Ru4NiPd3P4 (P-43m)

Ru4NiPd3P4 was modelled from RuPdP (F-43m) by replacing 25% of the Pd by Ni in an ordered pattern.

r2SCAN: meta-GGA DFT (our DFT code), gave the structure
HSE06: hybrid DFT (our DFT code), relaxed for itself
PBEsol: plane-wave DFT (our DFT code), relaxed for itself

Computing times, on virtual CPUs of a shared AMD EPYC server
Method | k-points | One run
r2SCAN (our DFT code) | 5×5×5 | 30 s on 1 CPU
PBEsol (our DFT code) | 5×5×5 | 21 s on 1 CPU
LAK (VASP) | 5×5×5 | not given
HSE06 (our DFT code) | 5×5×5 | 67 s on 4 CPUs
PBEsol+DMFT (w2dynamics) | 8×8×8 | not given
One run is the wall time to compute the 12-atom cell from scratch, at fixed geometry with those k-points, plus any analysis of its bands, orbitals and charges, which differs between methods. DMFT's k-points and times are for primitive cells, which can have fewer atoms, and one run covers its bands and all the iterations of its loop.

The properties listed below are for a state with no moment on Ni. The formation energy's elemental references include orthorhombic P. HSE06 tends to make a metal's bands too wide and its moments too large, so a GGA is often nearer to measurement. The density of states is a broadened average over interpolated bands, and can be 20% or more from the value at the Fermi level itself.

data_Ru4NiPd3P4
_symmetry_space_group_name_H-M 'P-43m'
_symmetry_Int_Tables_number 215
_cell_length_a 5.51
_cell_length_b 5.51
_cell_length_c 5.51
_cell_angle_alpha 90
_cell_angle_beta 90
_cell_angle_gamma 90
loop_
_atom_site_label
_atom_site_fract_x
_atom_site_fract_y
_atom_site_fract_z
P1 0.2564 0.2564 0.7436
Ru1 0 0 0
Ru2 0 0.5 0.5
Ni1 0.5 0.5 0.5
Pd1 0 0 0.5

Property | r2SCAN | HSE06 | PBEsol
Formation energy (eV/atom) | −0.530 | −0.616 | −0.531
Volume per atom (Å³) | 13.94 | 13.70 | 13.75
Bulk modulus (GPa) | n/a | 242 | 237
Density of states within 0.4 eV of E_F (states/eV per atom) | 0.50 | 0.38 | 0.51
Shear modulus (GPa) | n/a | 97 | 92

It has no band gap in r2SCAN. It has none in HSE06 either. With 7×7×7 k-points in place of 5×5×5, r2SCAN gives a density of states within 0.4 eV of E_F of 0.44 states/eV per atom. The machine-learned potential SevenNet-0 disagrees on the shear modulus, giving 42 GPa. Dynamical mean-field theory (PBEsol+DMFT in w2dynamics; U = 8.5 eV and J = 0.93 eV on Ni d; U = 5.1 eV and J = 0.7 eV on Pd d; U = 4.7 eV and J = 0.62 eV on Ru d; a static U of 2 eV on P p) describes the paramagnet at 600 K. Such results depend on U and J, and some true Mott insulators stay metals. The paramagnet is a Fermi liquid. It has a mass enhancement of 1.2 and no large unscreened d moment.

At 0 K, r2SCAN finds no imaginary vibration at the zone centre. Its r2SCAN energy of mixing from RuPdP and RuNiP in the F-43m structure is +12 meV/atom.